Computed properties of KTiSe2 (R3m)

The starting structure is that of KTiS2 (R3m), with S replaced by Se.

The geometry is from PBEsol (Quantum ESPRESSO, 45 Ry cutoff) under symmetry constraints. Values from the machine-learned potential MACE-MPA-0 follow a separate relaxation.

Computing times, on virtual CPUs of a shared server
Method | k-points | One run
PBEsol (Quantum ESPRESSO) | 11×11×11 | 2.1 min on 8 CPUs
HSE06 (VASP) | 6×6×6 | not given
MACE-MPA-0 | n/a | under 1 s on 1 CPU
One run is the wall time to compute the 4-atom cell from scratch, at fixed geometry with those k-points, plus any analysis of its bands, orbitals and charges, which differs between methods.

The density of states is a broadened average over interpolated bands, and can be 20% or more from the value at the Fermi level itself. The Fermi velocity is from interpolated bands, which at times puts it 10 to 20% too low. Bulk KTiSe2 was computed with parallel spins. At its relaxed geometry under PBEsol, the lower of two antiparallel starts ends within 15 meV per magnetic atom, so the true order is left open.

{"space_group": "R3m (No. 160, hexagonal axes)", "abc_angstrom": [3.731, 3.731, 22.866], "angles": [90, 90, 120], "sites": [["K", "3a", 0, 0, 0.1818], ["Ti", "3a", 0, 0, 0.0132], ["Se", "3a", 0, 0, 0.616], ["Se", "3a", 0, 0, 0.411]]}

At 0 K, MACE-MPA-0 finds it unstable, with imaginary vibration in a supercell of 16 atoms (down to 26i cm⁻¹).

Formation energy (eV/atom): PBEsol gives −1.200, MACE-MPA-0 gives −1.190
Spin moment per atom (μB): PBEsol gives 0.21
Volume per atom (Å³): PBEsol gives 22.97, MACE-MPA-0 gives 24.43
Bulk modulus (GPa): MACE-MPA-0 gives 42
Density of states at E_F (states/eV per atom): PBEsol gives 0.50
Mean Fermi velocity (10⁵ m/s): PBEsol gives 2.2

It has no band gap in PBEsol, and the states at the Fermi level are mainly Ti d.